Relaxed structures: ScAg2InO4

Films of ScAg2InO4 with (10-10) faces were cut to different thicknesses. Each has the bulk's composition, and bare surfaces. The in-plane lattice was held at the bulk's, and all atoms relaxed.

ScAg2InO4 (P-3m1), relaxed in HSE06:
{"group": "P-3m1", "cell": {"a": 3.255, "c": 12.484}, "sites": [["Ag", "2d", "1/3", "2/3", 0.2462], ["In", "1b", 0, 0, 0.5], ["O", "2d", "1/3", "2/3", 0.0802], ["O", "2d", "1/3", "2/3", 0.4131], ["Sc", "1a", 0, 0, 0]]}

The (10-10) surface of ScAg2InO4 (P-3m1), 5.6 Å film, relaxed in HSE06:
16
Lattice="3.2551 0 0 0 12.484 0 0 0 17.6691" pbc="T T F"
Ag 0 3.119 6.491
O 0 5.191 6.471
O 0 1.072 6.636
In 1.628 6.02 7.439
Sc 1.628 0.301 7.513
O 0 7.299 8.216
Ag 0 9.397 8.29
O 0 11.481 8.262
O 1.628 1.003 9.407
Ag 1.628 3.087 9.379
O 1.628 5.185 9.453
In 0 6.464 10.23
Sc 0 12.183 10.156
O 1.628 11.412 11.033
O 1.628 7.293 11.198
Ag 1.628 9.365 11.178

The (10-10) surface of ScAg2InO4 (P-3m1), 5.6 Å film, relaxed in PBEsol:
16
Lattice="3.2348 0 0 0 12.416 0 0 0 17.6691" pbc="T T F"
O 0 5.165 6.438
O 0 1.09 6.647
Ag 0 3.119 6.641
In 1.617 6.002 7.435
Sc 1.617 0.313 7.523
O 0 7.279 8.224
O 0 11.421 8.254
Ag 0 9.358 8.411
Ag 1.617 3.058 9.258
O 1.617 0.995 9.416
O 1.617 5.137 9.446
Sc 0 12.103 10.146
In 0 6.414 10.234
Ag 1.617 9.297 11.028
O 1.617 11.326 11.022
O 1.617 7.251 11.231

The (10-10) surface of ScAg2InO4 (P-3m1), 5.6 Å film, relaxed in r2SCAN:
16
Lattice="3.2428 0 0 0 12.5258 0 0 0 17.6691" pbc="T T F"
O 0 5.214 6.46
O 0 1.093 6.644
Ag 0 3.145 6.597
In 1.621 6.064 7.433
Sc 1.621 0.299 7.513
O 0 7.332 8.227
O 0 11.519 8.261
Ag 0 9.432 8.389
Ag 1.621 3.093 9.28
O 1.621 1.007 9.408
O 1.621 5.194 9.442
In 0 6.462 10.236
Sc 0 12.227 10.156
O 1.621 11.433 11.025
Ag 1.621 9.381 11.072
O 1.621 7.312 11.209

The (10-10) surface of ScAg2InO4 (P-3m1), 8.4 Å film, relaxed in HSE06:
24
Lattice="3.2551 0 0 0 12.484 0 0 0 20.4705" pbc="T T F"
O 0 5.216 6.437
Ag 0 3.124 6.483
O 0 1.058 6.649
In 1.628 6.082 7.384
Sc 1.628 0.233 7.5
O 0 7.305 8.253
O 0 11.5 8.34
Ag 0 9.412 8.359
O 1.628 5.162 9.337
O 1.628 1.03 9.359
Ag 1.628 3.093 9.351
Sc 0 0 10.235
In 0 6.242 10.235
O 1.628 7.322 11.133
Ag 1.628 9.39 11.12
O 1.628 11.454 11.112
O 0 0.984 12.13
Ag 0 3.072 12.112
O 0 5.179 12.217
Sc 1.628 12.251 12.97
In 1.628 6.402 13.086
O 0 11.426 13.822
O 0 7.268 14.033
Ag 0 9.36 13.988

The (10-10) surface of ScAg2InO4 (P-3m1), 8.4 Å film, relaxed in PBEsol:
24
Lattice="3.2348 0 0 0 12.416 0 0 0 20.4705" pbc="T T F"
O 0 5.186 6.42
O 0 1.079 6.682
Ag 0 3.126 6.659
In 1.617 6.067 7.387
Sc 1.617 0.24 7.518
O 0 7.292 8.268
O 0 11.437 8.351
Ag 0 9.374 8.479
O 1.617 5.122 9.331
O 1.617 1.028 9.37
Ag 1.617 3.07 9.351
Sc 0 0 10.235
In 0 6.208 10.235
O 1.617 7.294 11.14
Ag 1.617 9.346 11.12
O 1.617 11.388 11.101
Ag 0 3.042 11.992
O 0 0.979 12.119
O 0 5.124 12.202
Sc 1.617 12.176 12.952
In 1.617 6.349 13.084
Ag 0 9.29 13.812
O 0 11.337 13.788
O 0 7.23 14.05

The (10-10) surface of ScAg2InO4 (P-3m1), 8.4 Å film, relaxed in r2SCAN:
24
Lattice="3.2428 0 0 0 12.5258 0 0 0 20.4705" pbc="T T F"
O 0 5.241 6.435
Ag 0 3.154 6.605
O 0 1.084 6.669
In 1.621 6.126 7.385
Sc 1.621 0.234 7.505
O 0 7.344 8.268
O 0 11.537 8.346
Ag 0 9.45 8.452
Ag 1.621 3.105 9.343
O 1.621 5.179 9.331
O 1.621 1.038 9.363
Sc 0 0 10.235
In 0 6.263 10.235
O 1.621 7.347 11.14
Ag 1.621 9.42 11.127
O 1.621 11.488 11.108
Ag 0 3.076 12.018
O 0 0.989 12.124
O 0 5.182 12.202
Sc 1.621 12.292 12.965
In 1.621 6.4 13.085
O 0 11.442 13.802
Ag 0 9.372 13.865
O 0 7.285 14.035

The (10-10) surface of ScAg2InO4 (P-3m1), 11.2 Å film, relaxed in HSE06:
32
Lattice="3.2551 0 0 0 12.484 0 0 0 23.272" pbc="T T F"
O 0 5.208 6.407
Ag 0 3.117 6.481
O 0 1.055 6.662
In 1.628 6.065 7.359
Sc 1.628 0.238 7.518
O 0 7.304 8.22
Ag 0 9.402 8.343
O 0 11.482 8.343
Ag 1.628 3.086 9.348
O 1.628 5.169 9.313
O 1.628 1.009 9.379
In 0 6.284 10.199
Sc 0 12.404 10.244
O 1.628 7.32 11.164
Ag 1.628 9.398 11.181
O 1.628 11.466 11.19
O 0 1.018 12.082
Ag 0 3.086 12.091
O 0 5.164 12.108
Sc 1.628 0.08 13.028
In 1.628 6.2 13.073
Ag 0 9.398 13.924
O 0 11.475 13.893
O 0 7.315 13.959
O 1.628 1.002 14.929
Ag 1.628 3.082 14.929
O 1.628 5.18 15.052
Sc 0 12.246 15.754
In 0 6.419 15.913
O 1.628 11.429 16.61
Ag 1.628 9.367 16.791
O 1.628 7.276 16.865

The (10-10) surface of ScAg2InO4 (P-3m1), 11.2 Å film, relaxed in PBEsol:
32
Lattice="3.2348 0 0 0 12.416 0 0 0 23.272" pbc="T T F"
O 0 5.166 6.396
O 0 1.068 6.709
Ag 0 3.111 6.669
In 1.617 6.034 7.369
Sc 1.617 0.243 7.553
O 0 7.28 8.237
O 0 11.409 8.362
Ag 0 9.352 8.475
O 1.617 5.116 9.32
O 1.617 0.992 9.411
Ag 1.617 3.049 9.376
In 0 6.245 10.203
Sc 0 12.304 10.255
O 1.617 7.294 11.17
Ag 1.617 9.35 11.199
O 1.617 11.393 11.212
O 0 1.023 12.06
Ag 0 3.065 12.073
O 0 5.122 12.102
Sc 1.617 0.111 13.017
In 1.617 6.171 13.069
Ag 0 9.367 13.896
O 0 11.424 13.861
O 0 7.3 13.952
Ag 1.617 3.064 14.797
O 1.617 1.007 14.91
O 1.617 5.136 15.035
Sc 0 12.173 15.719
In 0 6.382 15.903
Ag 1.617 9.305 16.603
O 1.617 11.348 16.562
O 1.617 7.25 16.876

The (10-10) surface of ScAg2InO4 (P-3m1), 11.2 Å film, relaxed in r2SCAN:
32
Lattice="3.2428 0 0 0 12.5258 0 0 0 23.272" pbc="T T F"
O 0 5.224 6.411
Ag 0 3.14 6.61
O 0 1.073 6.689
In 1.621 6.099 7.366
Sc 1.621 0.235 7.53
O 0 7.336 8.237
Ag 0 9.432 8.445
O 0 11.513 8.354
O 1.621 5.179 9.316
O 1.621 1.009 9.391
Ag 1.621 3.09 9.36
In 0 6.299 10.203
Sc 0 12.435 10.249
O 1.621 7.349 11.168
Ag 1.621 9.428 11.194
O 1.621 11.497 11.2
O 0 1.029 12.072
Ag 0 3.098 12.078
O 0 5.177 12.104
Sc 1.621 0.09 13.023
In 1.621 6.227 13.069
Ag 0 9.436 13.912
O 0 11.517 13.88
O 0 7.347 13.956
Ag 1.621 3.094 14.827
O 1.621 1.013 14.918
O 1.621 5.19 15.035
Sc 0 12.291 15.742
In 0 6.427 15.906
O 1.621 11.452 16.583
Ag 1.621 9.385 16.662
O 1.621 7.302 16.861

The (10-10) surface of ScAg2InO4 (P-3m1), 14.0 Å film, relaxed in HSE06:
40
Lattice="3.2551 0 0 0 12.484 0 0 0 26.0734" pbc="T T F"
O 0 5.201 6.382
Ag 0 3.11 6.472
O 0 1.049 6.669
In 1.628 6.062 7.332
Sc 1.628 0.23 7.525
O 0 7.299 8.195
Ag 0 9.398 8.333
O 0 11.479 8.351
Ag 1.628 3.081 9.341
O 1.628 5.162 9.284
O 1.628 1.006 9.386
In 0 6.269 10.172
Sc 0 12.414 10.254
O 1.628 7.322 11.129
Ag 1.628 9.391 11.162
O 1.628 11.451 11.188
O 0 0.994 12.098
Ag 0 3.077 12.088
O 0 5.171 12.082
Sc 1.628 0 13.037
In 1.628 6.242 13.037
O 0 7.313 13.992
Ag 0 9.407 13.986
O 0 11.49 13.975
O 1.628 1.033 14.885
Ag 1.628 3.093 14.912
O 1.628 5.162 14.944
Sc 0 0.069 15.819
In 0 6.215 15.901
Ag 1.628 9.403 16.733
O 1.628 11.478 16.688
O 1.628 7.321 16.789
O 0 1.005 17.723
Ag 0 3.086 17.741
O 0 5.185 17.878
Sc 1.628 12.254 18.549
In 1.628 6.422 18.742
O 0 11.435 19.404
Ag 0 9.374 19.601
O 0 7.283 19.691

The (10-10) surface of ScAg2InO4 (P-3m1), 14.0 Å film, relaxed in PBEsol:
40
Lattice="3.2348 0 0 0 12.416 0 0 0 26.0734" pbc="T T F"
O 0 5.162 6.377
O 0 1.065 6.727
Ag 0 3.108 6.667
In 1.617 6.035 7.347
Sc 1.617 0.235 7.568
O 0 7.275 8.221
O 0 11.408 8.38
Ag 0 9.349 8.472
O 1.617 5.107 9.293
O 1.617 0.99 9.428
Ag 1.617 3.044 9.381
In 0 6.223 10.181
Sc 0 12.322 10.275
O 1.617 7.29 11.138
Ag 1.617 9.338 11.181
O 1.617 11.373 11.212
O 0 0.988 12.099
Ag 0 3.046 12.085
O 0 5.119 12.085
Sc 1.617 0 13.037
In 1.617 6.208 13.037
O 0 7.297 13.988
Ag 0 9.37 13.988
O 0 11.428 13.974
O 1.617 1.043 14.862
Ag 1.617 3.078 14.892
O 1.617 5.126 14.935
Sc 0 0.094 15.798
In 0 6.193 15.892
O 1.617 11.426 16.645
Ag 1.617 9.372 16.693
O 1.617 7.309 16.78
Ag 0 3.067 17.601
O 0 1.008 17.694
O 0 5.141 17.852
Sc 1.617 12.181 18.505
In 1.617 6.381 18.726
O 0 11.351 19.346
Ag 0 9.308 19.407
O 0 7.254 19.697

The (10-10) surface of ScAg2InO4 (P-3m1), 14.0 Å film, relaxed in r2SCAN:
40
Lattice="3.2428 0 0 0 12.5258 0 0 0 26.0734" pbc="T T F"
O 0 5.218 6.39
Ag 0 3.135 6.606
O 0 1.068 6.702
In 1.621 6.096 7.342
Sc 1.621 0.226 7.542
O 0 7.33 8.218
Ag 0 9.427 8.44
O 0 11.509 8.367
O 1.621 5.17 9.29
O 1.621 1.006 9.405
Ag 1.621 3.085 9.361
In 0 6.281 10.18
Sc 0 12.447 10.265
O 1.621 7.347 11.136
Ag 1.621 9.418 11.176
O 1.621 11.479 11.201
O 0 1 12.099
Ag 0 3.083 12.086
O 0 5.179 12.085
Sc 1.621 0 13.037
In 1.621 6.263 13.037
O 0 7.347 13.989
Ag 0 9.443 13.987
O 0 11.526 13.975
O 1.621 1.047 14.873
Ag 1.621 3.108 14.897
O 1.621 5.179 14.937
Sc 0 0.079 15.809
In 0 6.245 15.893
Ag 1.621 9.441 16.713
O 1.621 11.52 16.669
O 1.621 7.356 16.784
Ag 0 3.099 17.634
O 0 1.016 17.706
O 0 5.196 17.856
Sc 1.621 12.299 18.531
In 1.621 6.43 18.731
O 0 11.457 19.371
Ag 0 9.391 19.468
O 0 7.308 19.684
